AuCu2Zn (I4/mmm)

The starting structure is a calculated one from the Alexandria database (agm003189902).

Method
The geometry is from r2SCAN (our DFT code, 500 eV cutoff) under symmetry constraints. Values from PBEsol (our DFT code) follow a separate relaxation.

Computing times, on virtual CPUs of a shared AMD EPYC server
Method | k-points | One run
r2SCAN (our DFT code) | 13×13×13 | 65 s on 1 CPU
PBEsol (our DFT code) | 13×13×13 | 33 s on 1 CPU
TM (VASP) | 13×13×13 | not given
r2SCAN+rVV10+SOC (our DFT code) | 13×13×13 | 1.8 min on 1 CPU
HSE06 (our DFT code) | 11×11×11 | 32 s on 8 CPUs
HSEsol (our DFT code) | 11×11×11 | 40 s on 8 CPUs
One run is the wall time to compute the 4-atom cell from scratch, at fixed geometry with those k-points, plus any analysis of its bands, orbitals and charges, which differs between methods.

The plasma energy is the unscreened one, from the bands' slopes on the Fermi surface, which was sampled on a fine grid of its own, and not on the k-mesh. It is not the plasmon's energy, which is shifted by transitions between bands. Among metals that have been measured, Drude fits to optical data mostly come within 10% of such values for simple and noble metals. They are up to about 40% lower for transition metals and their compounds, and lower still for strongly correlated ones. The mean over directions is a root mean square. Spin-orbit coupling can matter with Au: in tests on metals with 5d elements, it lowered the plasma energy by 5% typically and 17% at most. The resistivity is only the part that phonons cause in a perfect, ordered crystal, by the Boltzmann equation with harmonic phonons and no thermal expansion. In tests, half of 74 compounds measured 1.1 to 2 times r2SCAN's value, or 1.2 to 2.1 times PBEsol's, in part from their defects. A quarter measured more, carbides often several times as much, and a few about a third less than was computed. Spin-orbit coupling is left out, and can matter with Au: in tests with Ta, W, Re, Ir and Pt, leaving it out put the resistivity 4 to 36% low. The mean over directions is the inverse of the mean conductivity, and is near a polycrystal's value.

Structure
data_AuCu2Zn
_symmetry_space_group_name_H-M 'I4/mmm'
_symmetry_Int_Tables_number 139
_cell_length_a 3.785
_cell_length_b 3.785
_cell_length_c 7.573
_cell_angle_alpha 90
_cell_angle_beta 90
_cell_angle_gamma 90
loop_
_atom_site_label
_atom_site_fract_x
_atom_site_fract_y
_atom_site_fract_z
Cu1 0 0.5 0.25
Zn1 0 0 0.5
Au1 0 0 0

Properties
Property | Method and value
Formation energy (eV/atom) | r2SCAN gives −0.116, PBEsol gives −0.118
Volume per atom (Å³) | r2SCAN gives 13.56, PBEsol gives 13.34
Resistivity from phonons at 300 K (mean over directions), in μΩ cm | r2SCAN gives 4.10, PBEsol gives 3.98
Drude plasma energy (mean over directions), in eV | r2SCAN gives 8.85, PBEsol gives 8.70

It has no band gap in r2SCAN. It has none in HSE06 or HSEsol either.

Stability
At 0 K, r2SCAN finds no imaginary vibration in a supercell of 500 atoms.